Crystal record: Hf3Mo2Se9Te (P3m1)

This crystal was derived from Hf3V2Se9Te (P3m1; itself made from HfSe2 by substitution) by replacing V by Mo.

Method
r2SCAN+rVV10: meta-GGA DFT, gave the structure
rVV10: plane-wave DFT, relaxed for itself

Computing times, on virtual CPUs of a shared Intel Xeon server
Method | k-points | One run
r2SCAN+rVV10 | 11×11×1 | 3.9 min on 2 CPUs
rVV10 | 11×11×1 | 3.6 min on 2 CPUs
r2SCAN | 11×11×1 | 2.7 min on 2 CPUs
HSE06 | 10×10×1 | 4.9 min on 12 CPUs
PBEsol+DMFT (w2dynamics) | 10×10×1 | not given
One run is the wall time to compute the 15-atom cell from scratch, at fixed geometry with those k-points, plus any analysis of its bands, orbitals and charges, which differs between methods. DMFT's k-points and times are for primitive cells, which can have fewer atoms, and one run covers its bands and all the iterations of its loop.

A machine-learned potential finds that this structure, once disturbed, distorts and gains at least 64 meV per atom.

Structure
data_Hf3Mo2Se9Te
_symmetry_space_group_name_H-M 'P3m1'
_symmetry_Int_Tables_number 156
_cell_length_a 3.628
_cell_length_b 3.628
_cell_length_c 31.167
_cell_angle_alpha 90
_cell_angle_beta 90
_cell_angle_gamma 120
loop_
_atom_site_label
_atom_site_fract_x
_atom_site_fract_y
_atom_site_fract_z
Mo1 0 0 0.4004
Mo2 0 0 0.5876
Se1 0.6667 0.3333 0.153
Se2 0.3333 0.6667 0.0545
Se3 0.6667 0.3333 0.3517
Se4 0.3333 0.6667 0.2564
Se5 0.6667 0.3333 0.54
Se6 0.3333 0.6667 0.4492
Se7 0.6667 0.3333 0.7491
Se8 0.6667 0.3333 0.9511
Se9 0.3333 0.6667 0.8526
Te1 0.3333 0.6667 0.6456
Hf1 0 0 0.0028
Hf2 0 0 0.2047
Hf3 0 0 0.8011

Hf has 6 Se at 2.64 to 2.65 Å.

Properties
Property | r2SCAN+rVV10 | rVV10
Formation energy (eV/atom) | −1.033 | −0.833
Volume per atom (Å³) | 23.69 | 24.36

It has no band gap in r2SCAN+rVV10. It has none in HSE06 either. Dynamical mean-field theory (PBEsol+DMFT in w2dynamics; U = 3.2 eV and J = 0.53 eV on Mo d; a static U of 3 eV on Se p and 2 eV on Te p) describes the paramagnet at 600 K. Such results depend on U and J, and some true Mott insulators stay metals. The paramagnet is a Fermi liquid. It has a mass enhancement of 1.3 and no large unscreened d moment.